Relaxed structures: Ba4PbSeI2

In Ba4PbSeI2, every Ba atom was replaced by Ca or Sr. Each began in the structure of Ba4PbSeI2, and the atoms and the lattice relaxed within its symmetry.

Ba4PbSeI2 (P2/m), relaxed in PBEsol (VASP):
{"group": "P2/m", "cell": {"a": 8.414, "b": 4.834, "c": 8.642, "beta": 109.05}, "sites": [["Ba", "2m", 0.2655, 0, 0.785], ["Ba", "2n", 0.2482, 0.5, 0.2261], ["I", "1f", 0, 0.5, 0.5], ["I", "1g", 0.5, 0, 0.5], ["Pb", "1a", 0, 0, 0], ["Se", "1e", 0.5, 0.5, 0]]}

Ba4PbSeI2 (P2/m), relaxed in optB88-vdW (SIESTA):
{"group": "P2/m", "cell": {"a": 8.451, "b": 4.988, "c": 8.843, "beta": 109.31}, "sites": [["Ba", "2m", 0.2625, 0, 0.7902], ["Ba", "2n", 0.2406, 0.5, 0.2174], ["I", "1f", 0, 0.5, 0.5], ["I", "1g", 0.5, 0, 0.5], ["Pb", "1a", 0, 0, 0], ["Se", "1e", 0.5, 0.5, 0]]}

Ca4PbSeI2 (P2/m), relaxed in PBEsol (VASP):
{"group": "P2/m", "cell": {"a": 7.703, "b": 4.431, "c": 7.884, "beta": 109.01}, "sites": [["Ca", "2m", 0.2648, 0, 0.7958], ["Ca", "2n", 0.2393, 0.5, 0.2115], ["I", "1f", 0, 0.5, 0.5], ["I", "1g", 0.5, 0, 0.5], ["Pb", "1a", 0, 0, 0], ["Se", "1e", 0.5, 0.5, 0]]}

Ca4PbSeI2 (P2/m), relaxed in optB88-vdW (SIESTA):
{"group": "P2/m", "cell": {"a": 7.769, "b": 4.548, "c": 7.985, "beta": 109.1}, "sites": [["Ca", "2m", 0.2625, 0, 0.7984], ["Ca", "2n", 0.2325, 0.5, 0.2055], ["I", "1f", 0, 0.5, 0.5], ["I", "1g", 0.5, 0, 0.5], ["Pb", "1a", 0, 0, 0], ["Se", "1e", 0.5, 0.5, 0]]}

Sr4PbSeI2 (P2/m), relaxed in PBEsol (VASP):
{"group": "P2/m", "cell": {"a": 8.074, "b": 4.654, "c": 8.266, "beta": 109.16}, "sites": [["I", "1f", 0, 0.5, 0.5], ["I", "1g", 0.5, 0, 0.5], ["Pb", "1a", 0, 0, 0], ["Se", "1e", 0.5, 0.5, 0], ["Sr", "2m", 0.2642, 0, 0.791], ["Sr", "2n", 0.242, 0.5, 0.2169]]}

Sr4PbSeI2 (P2/m), relaxed in optB88-vdW (SIESTA):
{"group": "P2/m", "cell": {"a": 8.124, "b": 4.778, "c": 8.391, "beta": 109.28}, "sites": [["I", "1f", 0, 0.5, 0.5], ["I", "1g", 0.5, 0, 0.5], ["Pb", "1a", 0, 0, 0], ["Se", "1e", 0.5, 0.5, 0], ["Sr", "2m", 0.2618, 0, 0.7944], ["Sr", "2n", 0.235, 0.5, 0.2102]]}

Sr4PbSeI2 (P2/m), held on the lattice of Ba4PbSeI2, relaxed in r2SCAN (VASP):
{"group": "P2/m", "cell": {"a": 8.52, "b": 5.007, "c": 8.839, "beta": 109.34}, "sites": [["I", "1f", 0, 0.5, 0.5], ["I", "1g", 0.5, 0, 0.5], ["Pb", "1a", 0, 0, 0], ["Se", "1e", 0.5, 0.5, 0], ["Sr", "2m", 0.2617, 0, 0.8044], ["Sr", "2n", 0.2287, 0.5, 0.2003]]}

Sr4PbSeI2 (P2/m), held on the lattice of Ba4PbSeI2, relaxed in PBEsol (VASP):
{"group": "P2/m", "cell": {"a": 8.448, "b": 4.782, "c": 8.644, "beta": 108.64}, "sites": [["I", "1f", 0, 0.5, 0.5], ["I", "1g", 0.5, 0, 0.5], ["Pb", "1a", 0, 0, 0], ["Se", "1e", 0.5, 0.5, 0], ["Sr", "2m", 0.2632, 0, 0.8019], ["Sr", "2n", 0.2322, 0.5, 0.2074]]}

Sr4PbSeI2 (P2/m), held on the lattice of Ba4PbSeI2, relaxed in optB88-vdW (SIESTA):
{"group": "P2/m", "cell": {"a": 8.449, "b": 4.986, "c": 8.847, "beta": 109.27}, "sites": [["I", "1f", 0, 0.5, 0.5], ["I", "1g", 0.5, 0, 0.5], ["Pb", "1a", 0, 0, 0], ["Se", "1e", 0.5, 0.5, 0], ["Sr", "2m", 0.2611, 0, 0.8033], ["Sr", "2n", 0.2301, 0.5, 0.2018]]}
